Computed properties of CaPtAl4 (Cmcm)

The starting structure is a calculated one from the Open Quantum Materials Database.

Method
Our DFT code relaxed the cell in r2SCAN, with our DFT code's soft PAW datasets, plane waves to 500 eV, Gaussian smearing of 0.1 eV. A copy was also relaxed with PBEsol (our DFT code) and the machine-learned potential PET-OMAD-S.

Computing times, on virtual CPUs of a shared AMD EPYC server
Method | k-points | One run
r2SCAN (our DFT code) | 8×5×8 | 94 s on 1 CPU
r2SCAN (VASP) | 8×5×8 | not given
PBEsol (our DFT code) | 8×5×8 | 60 s on 1 CPU
MS0 (VASP) | 8×5×8 | not given
r2SCAN+SOC (our DFT code) | 8×5×8 | 74 s on 2 CPUs
HISS (our DFT code) | 8×5×8 | 48 s on 8 CPUs
HSE06 (our DFT code) | 8×5×8 | 45 s on 8 CPUs
PET-OMAD-S | n/a | under 1 s on 1 CPU
One run is the wall time to compute the 12-atom cell from scratch, at fixed geometry with those k-points, plus any analysis of its bands, orbitals and charges, which differs between methods.

The density of states is a broadened average over interpolated bands, and can be 20% or more from the value at the Fermi level itself.

Properties
Property | r2SCAN | PBEsol | PET-OMAD-S
Formation energy (eV/atom) | −0.669 | −0.627 | −0.605
Volume per atom (Å³) | 18.71 | 18.48 | 18.51
Bulk modulus (GPa) | n/a | 84 | 79
Density of states within 0.4 eV of E_F (states/eV per atom) | 0.29 | 0.31 | n/a
Shear modulus (GPa) | n/a | 48 | 40
Debye temperature from elasticity (K) | n/a | 381 | 349
Highest phonon at Γ (cm⁻¹) | n/a | 391 | 376

It has no band gap in r2SCAN. It has none in HISS or HSE06 either.

Stability
At 0 K, PBEsol finds no imaginary vibration at the zone centre.

Structure
data_CaPtAl4
_symmetry_space_group_name_H-M 'Cmcm'
_symmetry_Int_Tables_number 63
_cell_length_a 4.203
_cell_length_b 15.743
_cell_length_c 6.789
_cell_angle_alpha 90
_cell_angle_beta 90
_cell_angle_gamma 90
loop_
_atom_site_label
_atom_site_fract_x
_atom_site_fract_y
_atom_site_fract_z
Al1 0 0 0
Al2 0 0.431 0.25
Al3 0 0.1851 0.5527
Ca1 0 0.6226 0.25
Pt1 0 0.2762 0.25